Relaxed structures: ScZrNi4Al2

The amount of Ga in ScZrNi4Al2 was varied, by putting it in place of one Al atom in cells of 32 and 16 atoms. In each cell the atoms and the lattice relaxed.

Ga substituting for Al in ScZrNi4Al2 (P-6m2), 12.5% Ga, relaxed in r2SCAN (VASP) (doubtful: differences from other cells or methods may come from unequal k-meshes, smearings or other settings):
{"group": "P3m1", "cell": {"a": 8.116, "c": 8.086}, "sites": [["Al", "1c", "2/3", "1/3", 0.2471], ["Al", "3d", 0.1667, 0.3334, 0.7533], ["Al", "3d", 0.1667, 0.3335, 0.2469], ["Ga", "1c", "2/3", "1/3", 0.7535], ["Ni", "1a", 0, 0, 0.3349], ["Ni", "1a", 0, 0, 0.6662], ["Ni", "1b", "1/3", "2/3", 0.1696], ["Ni", "1b", "1/3", "2/3", 0.8303], ["Ni", "3d", 0.0006, 0.5003, 0.6652], ["Ni", "3d", 0.3332, 0.1666, 0.8296], ["Ni", "3d", 0.3332, 0.1666, 0.1705], ["Ni", "3d", 0.5, 0.0001, 0.3342], ["Sc", "1a", 0, 0, 0.9999], ["Sc", "3d", 0.5005, 0.0011, 0.9998], ["Zr", "1b", "1/3", "2/3", 0.5005], ["Zr", "3d", 0.3338, 0.1669, 0.4999]]}

Ga substituting for Al in ScZrNi4Al2 (P-6m2), 12.5% Ga, relaxed in PBEsol (VASP) (doubtful: differences from other cells or methods may come from unequal k-meshes, smearings or other settings):
{"group": "P3m1", "cell": {"a": 8.108, "c": 7.978}, "sites": [["Al", "1c", "2/3", "1/3", 0.2471], ["Al", "3d", 0.1667, 0.3334, 0.7534], ["Al", "3d", 0.1667, 0.3335, 0.2468], ["Ga", "1c", "2/3", "1/3", 0.7533], ["Ni", "1a", 0, 0, 0.3356], ["Ni", "1a", 0, 0, 0.6656], ["Ni", "1b", "1/3", "2/3", 0.1677], ["Ni", "1b", "1/3", "2/3", 0.8321], ["Ni", "3d", 0, 0.5, 0.3347], ["Ni", "3d", 0.0005, 0.5003, 0.6647], ["Ni", "3d", 0.3332, 0.1666, 0.1687], ["Ni", "3d", 0.3333, 0.1666, 0.8315], ["Sc", "1a", 0, 0, 0.9999], ["Sc", "3d", 0.5007, 0.0014, 0.9997], ["Zr", "1b", "1/3", "2/3", 0.5005], ["Zr", "3d", 0.334, 0.167, 0.5]]}

Ga substituting for Al in ScZrNi4Al2 (P-6m2), 25% Ga, relaxed in r2SCAN (VASP) (doubtful: differences from other cells or methods may come from unequal k-meshes, smearings or other settings):
16
Lattice="4.0572 0 0 -2.0286 3.5136 0 0 0 16.1657" pbc="T T T"
Sc 0 0 0.01
Ni 0 2.342 1.376
Ga 2.029 1.171 1.983
Ni 0 0 2.71
Zr 0 2.342 4.037
Ni 0 0 5.375
Al 2.029 1.171 6.087
Ni 0 2.342 6.701
Sc 0 0 8.08
Ni 0 2.342 9.458
Al 2.029 1.171 10.079
Ni 0 0 10.786
Zr 0 2.342 12.127
Ni 0 0 13.47
Al 2.029 1.171 14.171
Ni 0 2.342 14.794

Ga substituting for Al in ScZrNi4Al2 (P-6m2), 25% Ga, relaxed in PBEsol (VASP) (doubtful: differences from other cells or methods may come from unequal k-meshes, smearings or other settings):
16
Lattice="4.0518 0 0 -2.0259 3.509 0 0 0 15.9537" pbc="T T T"
Sc 0 0 0.012
Ni 0 2.339 1.341
Ga 2.026 1.17 1.96
Ni 0 0 2.678
Zr 0 2.339 3.982
Ni 0 0 5.302
Al 2.026 1.17 6.006
Ni 0 2.339 6.628
Sc 0 0 7.974
Ni 0 2.339 9.319
Al 2.026 1.17 9.946
Ni 0 0 10.65
Zr 0 2.339 11.968
Ni 0 0 13.288
Al 2.026 1.17 13.987
Ni 0 2.339 14.612
